Crystal record: GaAl5Sb3As3 (Pm)

This crystal was modelled from GaAl5Sb6 (Pm; itself made from AlSb by substitution) by replacing 50% of the Sb by As in an ordered pattern.

How was it computed?
We optimised the atoms and lattice with plane-wave PBEsol in VASP, keeping the symmetry. We then ran the hybrid HSE06@PBE (GPAW) on the result. For comparison we relaxed it with the machine-learned potential SevenNet-l3i5.

Computing times, on virtual CPUs of a shared server
Method | k-points | One run
PBEsol (VASP) | 4×6×3 | not given
mBJ (VASP) | 4×6×3 | not given
HSE06@PBE (GPAW) | 2×4×2 | 2.2 min on 4 CPUs
SevenNet-l3i5 | n/a | under 1 s on 1 CPU
One run is the wall time to compute the 12-atom cell from scratch, at fixed geometry with those k-points, plus any analysis of its bands, orbitals and charges, which differs between methods.

What does the calculation predict?
Method | Band gap (eV) | Formation energy (eV/atom) | Volume per atom (Å³) | Bulk modulus (GPa)
PBEsol | 0.51 | −0.229 | 25.94 | n/a
HSE06@PBE | 1.19 | n/a | n/a | n/a
SevenNet-l3i5 | n/a | −0.289 | 27.13 | 57

In PBEsol the gap is direct; the valence edge is mainly Sb p and As p.

What is known of its stability?
At 0 K, SevenNet-l3i5 finds no imaginary vibration in a supercell of 24 atoms. Its PBEsol energy of mixing from GaAl5Sb6 and GaAl5As6 in the Pm structure is +33 meV/atom.

Where are the atoms?
data_GaAl5Sb3As3
_symmetry_space_group_name_H-M 'Pm'
_symmetry_Int_Tables_number 6
_cell_length_a 7.25
_cell_length_b 4.189
_cell_length_c 10.25
_cell_angle_alpha 90
_cell_angle_beta 90.02
_cell_angle_gamma 90
loop_
_atom_site_label
_atom_site_fract_x
_atom_site_fract_y
_atom_site_fract_z
Al1 0.32 0 0.3403
Al2 0.6528 0 0.673
Al3 0.5132 0.5 0.9936
Al4 0.8467 0.5 0.3263
Al5 0.1787 0.5 0.661
Ga1 0.9896 0 0.0054
Sb1 0.3333 0 0.0837
Sb2 0.6671 0 0.4161
Sb3 0.9988 0 0.7504
As1 0.8342 0.5 0.0829
As2 0.1664 0.5 0.4172
As3 0.4994 0.5 0.75